Relaxed structures: LaScTl2Se4

One point defect at a time was put into LaScTl2Se4: Sc vacancy; Se vacancy (next to 1 La, 2 Sc and 3 Tl); La-on-Tl antisite (site 1 of 2). The perfect cell has 32 atoms. Its lattice was held, and the atoms relaxed.

LaScTl2Se4 (P2/m), relaxed in r2SCAN+rVV10:
{"group": "P2/m", "cell": {"a": 7.225, "b": 4.158, "c": 8.0, "beta": 107.27}, "sites": [["La", "1f", 0, 0.5, 0.5], ["Sc", "1g", 0.5, 0, 0.5], ["Se", "2m", 0.2601, 0, 0.7097], ["Se", "2n", 0.2873, 0.5, 0.2998], ["Tl", "1a", 0, 0, 0], ["Tl", "1e", 0.5, 0.5, 0]]}

A neutral Sc vacancy in LaScTl2Se4 (P2/m), 32-atom cell, relaxed in r2SCAN (doubtful: the cell, or its vacuum, may be too small for this result):
{"group": "C2/m", "cell": {"a": 14.544, "b": 16.765, "c": 9.109, "beta": 122.35}, "sites": [["La", "8j", 0.2487, 0.1257, 0.4998], ["Sc", "2d", 0, 0.5, 0.5], ["Sc", "4h", 0, 0.2506, 0.5], ["Se", "4i", 0.2068, 0.5, 0.2122], ["Se", "4i", 0.2277, 0.5, 0.708], ["Se", "8j", 0.0048, 0.379, 0.3022], ["Se", "8j", 0.0107, 0.1414, 0.2866], ["Se", "8j", 0.2238, 0.2504, 0.7055], ["Tl", "2a", 0, 0, 0], ["Tl", "2b", 0, 0.5, 0], ["Tl", "4g", 0, 0.2532, 0], ["Tl", "8j", 0.2438, 0.1293, 0.0042]]}

A neutral Sc vacancy in LaScTl2Se4 (P2/m), 32-atom cell, relaxed in PBEsol (doubtful: the cell, or its vacuum, may be too small for this result):
{"group": "C2/m", "cell": {"a": 14.324, "b": 16.511, "c": 8.95, "beta": 122.48}, "sites": [["La", "8j", 0.2468, 0.1252, 0.498], ["Sc", "2d", 0, 0.5, 0.5], ["Sc", "4h", 0, 0.2519, 0.5], ["Se", "4i", 0.2144, 0.5, 0.221], ["Se", "4i", 0.2283, 0.5, 0.7137], ["Se", "8j", 0.0042, 0.3797, 0.2977], ["Se", "8j", 0.0078, 0.1412, 0.2831], ["Se", "8j", 0.2249, 0.2506, 0.7091], ["Tl", "2a", 0, 0, 0], ["Tl", "2b", 0, 0.5, 0], ["Tl", "4g", 0, 0.2544, 0], ["Tl", "8j", 0.2445, 0.1287, 0.0018]]}

A neutral Sc vacancy in LaScTl2Se4 (P2/m), 32-atom cell, relaxed in r2SCAN+rVV10 (doubtful: the cell, or its vacuum, may be too small for this result):
{"group": "C2/m", "cell": {"a": 14.451, "b": 16.633, "c": 9.049, "beta": 122.41}, "sites": [["La", "8j", 0.2478, 0.1251, 0.4996], ["Sc", "2d", 0, 0.5, 0.5], ["Sc", "4h", 0, 0.2507, 0.5], ["Se", "4i", 0.2093, 0.5, 0.2133], ["Se", "4i", 0.2281, 0.5, 0.7111], ["Se", "8j", 0.0043, 0.3792, 0.2993], ["Se", "8j", 0.0091, 0.1397, 0.2863], ["Se", "8j", 0.2246, 0.2507, 0.7072], ["Tl", "2a", 0, 0, 0], ["Tl", "2b", 0, 0.5, 0], ["Tl", "4g", 0, 0.2532, 0], ["Tl", "8j", 0.2437, 0.1293, 0.0031]]}

A neutral Se vacancy (next to 1 La, 2 Sc and 3 Tl) in LaScTl2Se4 (P2/m), 32-atom cell, relaxed in r2SCAN:
31
Lattice="-4.8729 0 -7.6961 7.2718 8.3823 0.0011 7.2718 -8.3823 0.0011" pbc="T T T"
Tl 2.357 -0.018 -7.672
Tl 2.357 4.209 -7.672
Tl -1.591 2.096 -7.456
Tl 2.511 -8.229 -7.386
Tl 2.511 -4.345 -7.386
Se 7.039 -4.173 -5.462
Se -0.233 -0.018 -5.463
Se 7.108 0.017 -5.481
Se 7.108 4.174 -5.481
Se 3.797 -2.093 -5.405
Se 3.737 2.096 -5.421
Se 3.797 6.284 -5.405
La 1.237 -2.095 -3.892
La 8.509 -2.097 -3.891
Sc 4.823 0.05 -3.883
Sc 4.823 4.142 -3.883
La 1.157 2.096 -3.843
La 8.392 2.096 -3.836
Sc 4.934 -3.948 -3.736
Sc 4.934 8.139 -3.736
Se 5.755 -6.287 -2.539
Se 2.619 -4.209 -2.345
Se 5.941 -1.981 -2.336
Se 2.599 0.012 -2.296
Se 9.891 0.018 -2.344
Se 5.898 2.096 -2.347
Se 2.599 4.179 -2.296
Se 5.941 6.172 -2.336
Tl 3.658 -2.109 -0.059
Tl 10.93 -2.082 -0.058
Tl 10.948 2.096 -0.048

A neutral Se vacancy (next to 1 La, 2 Sc and 3 Tl) in LaScTl2Se4 (P2/m), 32-atom cell, relaxed in PBEsol:
31
Lattice="-4.8022 0 -7.5528 7.1619 8.2554 0.004 7.1619 -8.2554 0.004" pbc="T T T"
Tl 2.323 -0.006 -7.525
Tl 2.323 4.133 -7.525
Tl 2.465 -8.108 -7.294
Tl 2.465 -4.275 -7.294
Tl -1.584 2.064 -7.322
Se 6.928 -4.116 -5.382
Se -0.234 -0.011 -5.386
Se 6.999 0.023 -5.399
Se 6.999 4.104 -5.399
Se 3.748 -2.063 -5.335
Se 3.68 2.064 -5.338
Se 3.748 6.191 -5.335
La 1.222 -2.063 -3.832
La 8.384 -2.065 -3.828
Sc 4.752 0.041 -3.81
La 1.139 2.064 -3.768
Sc 4.752 4.087 -3.81
Sc 4.855 -3.896 -3.665
La 8.254 2.064 -3.737
Sc 4.855 8.024 -3.665
Se 5.667 -6.192 -2.446
Se 2.575 -4.14 -2.261
Se 5.858 -1.959 -2.261
Se 9.737 0.012 -2.257
Se 5.791 2.064 -2.258
Se 5.858 6.087 -2.261
Se 2.559 0.008 -2.219
Se 2.559 4.12 -2.219
Tl 3.611 -2.075 -0.059
Tl 10.773 -2.053 -0.055
Tl 10.771 2.064 -0.03

A neutral Se vacancy (next to 1 La, 2 Sc and 3 Tl) in LaScTl2Se4 (P2/m), 32-atom cell, relaxed in r2SCAN+rVV10:
31
Lattice="-4.8455 0 -7.6424 7.2253 8.3166 0.0048 7.2253 -8.3166 0.0048" pbc="T T T"
Tl 2.345 -0.009 -7.626
Tl 2.345 4.167 -7.626
Tl 2.489 -8.164 -7.373
Tl 2.489 -4.311 -7.373
Tl -1.595 2.079 -7.4
Se 7.057 0.013 -5.454
Se 7.057 4.145 -5.454
Se 6.99 -4.148 -5.435
Se 3.771 -2.078 -5.377
Se -0.236 -0.01 -5.44
Se 3.714 2.079 -5.386
Se 3.771 6.237 -5.377
La 1.226 -2.075 -3.865
La 8.451 -2.084 -3.86
Sc 4.795 0.044 -3.849
La 1.152 2.079 -3.814
La 8.353 2.079 -3.817
Sc 4.795 4.115 -3.849
Sc 4.893 -3.934 -3.709
Sc 4.893 8.092 -3.709
Se 5.73 -6.237 -2.473
Se 2.594 -4.175 -2.302
Se 5.902 -1.978 -2.298
Se 2.582 0.011 -2.254
Se 9.819 0.016 -2.297
Se 5.869 2.079 -2.309
Se 2.582 4.147 -2.254
Se 5.902 6.137 -2.298
Tl 3.632 -2.091 -0.053
Tl 10.857 -2.068 -0.048
Tl 10.865 2.079 -0.032

A neutral La-on-Tl antisite (site 1 of 2) in LaScTl2Se4 (P2/m), 32-atom cell, spin-polarized, relaxed in r2SCAN:
{"group": "C2/m", "cell": {"a": 14.544, "b": 16.765, "c": 9.109, "beta": 122.35}, "sites": [["La", "2a", 0, 0, 0], ["La", "8j", 0.2489, 0.1243, 0.497], ["Sc", "2c", 0, 0, 0.5], ["Sc", "2d", 0, 0.5, 0.5], ["Sc", "4h", 0, 0.2524, 0.5], ["Se", "4i", 0.224, 0, 0.7073], ["Se", "4i", 0.2486, 0, 0.2552], ["Se", "8j", 0.0039, 0.1193, 0.2825], ["Se", "8j", 0.0088, 0.3761, 0.3075], ["Se", "8j", 0.2214, 0.2489, 0.7027], ["Tl", "2b", 0, 0.5, 0], ["Tl", "4g", 0, 0.2505, 0], ["Tl", "8j", 0.2436, 0.3711, 0.0008]]}

A neutral La-on-Tl antisite (site 1 of 2) in LaScTl2Se4 (P2/m), 32-atom cell, spin-polarized, relaxed in PBEsol:
{"group": "C2/m", "cell": {"a": 14.324, "b": 16.511, "c": 8.95, "beta": 122.48}, "sites": [["La", "2a", 0, 0, 0], ["La", "8j", 0.2494, 0.1249, 0.4985], ["Sc", "2c", 0, 0, 0.5], ["Sc", "2d", 0, 0.5, 0.5], ["Sc", "4h", 0, 0.2487, 0.5], ["Se", "4i", 0.2249, 0, 0.7111], ["Se", "4i", 0.2462, 0.5, 0.7396], ["Se", "8j", 0.0028, 0.1199, 0.2796], ["Se", "8j", 0.007, 0.3762, 0.3046], ["Se", "8j", 0.2231, 0.2489, 0.7084], ["Tl", "2b", 0, 0.5, 0], ["Tl", "4g", 0, 0.2512, 0], ["Tl", "8j", 0.2437, 0.3719, 0.9994]]}

A neutral La-on-Tl antisite (site 1 of 2) in LaScTl2Se4 (P2/m), 32-atom cell, spin-polarized, relaxed in r2SCAN+rVV10:
{"group": "C2/m", "cell": {"a": 14.451, "b": 16.633, "c": 9.049, "beta": 122.41}, "sites": [["La", "2a", 0, 0, 0], ["La", "8j", 0.2486, 0.1247, 0.4971], ["Sc", "2c", 0, 0, 0.5], ["Sc", "2d", 0, 0.5, 0.5], ["Sc", "4h", 0, 0.2499, 0.5], ["Se", "4i", 0.2246, 0, 0.7092], ["Se", "4i", 0.2476, 0.5, 0.7412], ["Se", "8j", 0.0028, 0.1201, 0.2806], ["Se", "8j", 0.0083, 0.3766, 0.3064], ["Se", "8j", 0.2225, 0.2489, 0.7063], ["Tl", "2b", 0, 0.5, 0], ["Tl", "4g", 0, 0.2517, 0], ["Tl", "8j", 0.2427, 0.3715, 0.9996]]}
